Relaxed structures: Si2CO6

A uniaxial stress strained Si2CO6 along [010]. Positive strain is tensile. Indices refer to the conventional cell of the ordered crystal (C2). The atoms and the rest of the lattice relaxed, so that the only stress is the imposed one.

Si2CO6 (C2), -2% uniaxial strain along [010], relaxed in PBE (VASP):
{"group": "C2", "cell": {"a": 7.691, "b": 4.782, "c": 5.18, "beta": 90.7}, "sites": [["C", "2b", 0, 0.5234, 0.5], ["O", "4c", 0.0431, 0.3555, 0.2898], ["O", "4c", 0.1404, 0.6944, 0.5669], ["O", "4c", 0.187, 0.9516, 0.026], ["Si", "4c", 0.2301, 0.2368, 0.1812]]}

Si2CO6 (C2), -1% uniaxial strain along [010], relaxed in PBE (VASP):
{"group": "C2", "cell": {"a": 7.682, "b": 4.831, "c": 5.161, "beta": 90.87}, "sites": [["C", "2b", 0, 0.5212, 0.5], ["O", "4c", 0.0426, 0.3546, 0.2892], ["O", "4c", 0.1408, 0.6908, 0.5665], ["O", "4c", 0.1875, 0.9562, 0.0225], ["Si", "4c", 0.23, 0.2378, 0.1803]]}

Si2CO6 (C2), +1% uniaxial strain along [010], relaxed in PBE (VASP):
{"group": "C2", "cell": {"a": 7.663, "b": 4.928, "c": 5.122, "beta": 91.18}, "sites": [["C", "2b", 0, 0.5174, 0.5], ["O", "4c", 0.0419, 0.3533, 0.288], ["O", "4c", 0.1414, 0.6843, 0.5661], ["O", "4c", 0.1886, 0.9641, 0.0162], ["Si", "4c", 0.2297, 0.2395, 0.1785]]}

Si2CO6 (C2), +2% uniaxial strain along [010], relaxed in PBE (VASP):
{"group": "C2", "cell": {"a": 7.652, "b": 4.977, "c": 5.102, "beta": 91.33}, "sites": [["C", "2b", 0, 0.5157, 0.5], ["O", "4c", 0.0415, 0.3528, 0.2874], ["O", "4c", 0.1417, 0.6812, 0.566], ["O", "4c", 0.1892, 0.9678, 0.0131], ["Si", "4c", 0.2296, 0.2404, 0.1776]]}

Si2CO6 (C2), +2% uniaxial strain along [010], other dimensions held, relaxed in PBE (VASP):
{"group": "C2", "cell": {"a": 7.671, "b": 4.977, "c": 5.142, "beta": 91.01}, "sites": [["C", "2b", 0, 0.5156, 0.5], ["O", "4c", 0.0436, 0.3528, 0.2896], ["O", "4c", 0.1405, 0.6816, 0.5689], ["O", "4c", 0.1899, 0.9677, 0.0141], ["Si", "4c", 0.2308, 0.2401, 0.1778]]}
